Relaxed structures: ScPt2In

Films of ScPt2In with (110) faces were cut to different thicknesses. Each has the bulk's composition, and bare surfaces. The in-plane lattice was held at the bulk's, and all atoms relaxed.

ScPt2In (Fm-3m), relaxed in r2SCAN:
{"group": "Fm-3m", "cell": {"a": 6.547}, "sites": [["In", "4b", 0, 0, 0.5], ["Pt", "8c", 0.25, 0.25, 0.25], ["Sc", "4a", 0, 0, 0]]}

ScPt2In (Fm-3m), relaxed in PBEsol:
{"group": "Fm-3m", "cell": {"a": 6.506}, "sites": [["In", "4b", 0, 0, 0.5], ["Pt", "8c", 0.25, 0.25, 0.25], ["Sc", "4a", 0, 0, 0]]}

The (110) surface of ScPt2In (Fm-3m), 4.6 Å film, relaxed in r2SCAN:
8
Lattice="4.6296 0 0 0 6.5473 0 0 0 15.3002" pbc="T T F"
In 2.315 0 6.311
Sc 2.315 3.274 6.595
Pt 0 1.626 6.65
Pt 0 4.921 6.65
Sc 0 0 8.705
Pt 2.315 1.647 8.65
Pt 2.315 4.9 8.65
In 0 3.274 8.989

The (110) surface of ScPt2In (Fm-3m), 4.6 Å film, relaxed in PBEsol:
8
Lattice="4.6002 0 0 0 6.5057 0 0 0 15.3002" pbc="T T F"
In 2.3 0 6.314
Sc 2.3 3.253 6.578
Pt 0 1.599 6.665
Pt 0 4.906 6.665
Pt 2.3 1.653 8.635
Pt 2.3 4.852 8.635
Sc 0 0 8.722
In 0 3.253 8.986

The (110) surface of ScPt2In (Fm-3m), 6.9 Å film, relaxed in r2SCAN:
12
Lattice="4.6296 0 0 0 6.5473 0 0 0 17.6005" pbc="T T F"
In 2.315 0 6.292
Sc 2.315 3.274 6.547
Pt 0 1.57 6.648
Pt 0 4.977 6.648
Sc 0 0 8.8
Pt 2.315 1.597 8.8
In 0 3.274 8.8
Pt 2.315 4.95 8.8
Pt 0 1.57 10.952
Pt 0 4.977 10.952
Sc 2.315 3.274 11.053
In 2.315 0 11.309

The (110) surface of ScPt2In (Fm-3m), 6.9 Å film, relaxed in PBEsol:
12
Lattice="4.6002 0 0 0 6.5057 0 0 0 17.6005" pbc="T T F"
In 2.3 0 6.308
Sc 2.3 3.253 6.556
Pt 0 1.561 6.659
Pt 0 4.945 6.659
Sc 0 0 8.8
Pt 2.3 1.587 8.8
In 0 3.253 8.8
Pt 2.3 4.919 8.8
Pt 0 1.561 10.941
Pt 0 4.945 10.941
Sc 2.3 3.253 11.044
In 2.3 0 11.292

The (110) surface of ScPt2In (Fm-3m), 9.2 Å film, relaxed in r2SCAN:
16
Lattice="4.6296 0 0 0 6.5473 0 0 0 19.9007" pbc="T T F"
In 2.315 0 6.249
Sc 2.315 3.274 6.55
Pt 0 1.544 6.679
Pt 0 5.003 6.679
Pt 2.315 1.574 8.741
Pt 2.315 4.974 8.741
In 0 3.274 8.797
Sc 0 0 8.866
Sc 2.315 3.274 11.034
In 2.315 0 11.104
Pt 0 1.7 11.16
Pt 0 4.847 11.16
Pt 2.315 1.73 13.222
Pt 2.315 4.818 13.222
Sc 0 0 13.351
In 0 3.274 13.651

The (110) surface of ScPt2In (Fm-3m), 9.2 Å film, relaxed in PBEsol:
16
Lattice="4.6002 0 0 0 6.5057 0 0 0 19.9007" pbc="T T F"
In 2.3 0 6.257
Sc 2.3 3.253 6.56
Pt 0 1.53 6.705
Pt 0 4.976 6.705
Pt 2.3 1.56 8.732
Pt 2.3 4.946 8.732
In 0 3.253 8.813
Sc 0 0 8.887
Sc 2.3 3.253 11.013
In 2.3 0 11.088
Pt 0 1.693 11.169
Pt 0 4.813 11.169
Pt 2.3 1.723 13.196
Pt 2.3 4.783 13.196
Sc 0 0 13.341
In 0 3.253 13.643

The (110) surface of ScPt2In (Fm-3m), 11.5 Å film, relaxed in r2SCAN:
20
Lattice="4.6296 0 0 0 6.5473 0 0 0 22.201" pbc="T T F"
In 2.315 0 6.263
Sc 2.315 3.274 6.521
Pt 0 1.58 6.647
Pt 0 4.968 6.647
Sc 0 0 8.803
Pt 2.315 1.605 8.76
In 0 3.274 8.796
Pt 2.315 4.943 8.76
In 2.315 0 11.1
Pt 0 1.656 11.1
Sc 2.315 3.274 11.1
Pt 0 4.892 11.1
Sc 0 0 13.398
Pt 2.315 1.605 13.441
In 0 3.274 13.405
Pt 2.315 4.943 13.441
Pt 0 1.58 15.554
Pt 0 4.968 15.554
Sc 2.315 3.274 15.68
In 2.315 0 15.938

The (110) surface of ScPt2In (Fm-3m), 11.5 Å film, relaxed in PBEsol:
20
Lattice="4.6002 0 0 0 6.5057 0 0 0 22.201" pbc="T T F"
In 2.3 0 6.292
Sc 2.3 3.253 6.542
Pt 0 1.57 6.675
Pt 0 4.936 6.675
Sc 0 0 8.819
Pt 2.3 1.595 8.769
In 0 3.253 8.816
Pt 2.3 4.91 8.769
In 2.3 0 11.1
Pt 0 1.641 11.1
Sc 2.3 3.253 11.1
Pt 0 4.864 11.1
Sc 0 0 13.382
Pt 2.3 1.595 13.432
In 0 3.253 13.385
Pt 2.3 4.91 13.432
Pt 0 1.57 15.526
Pt 0 4.936 15.526
Sc 2.3 3.253 15.659
In 2.3 0 15.909
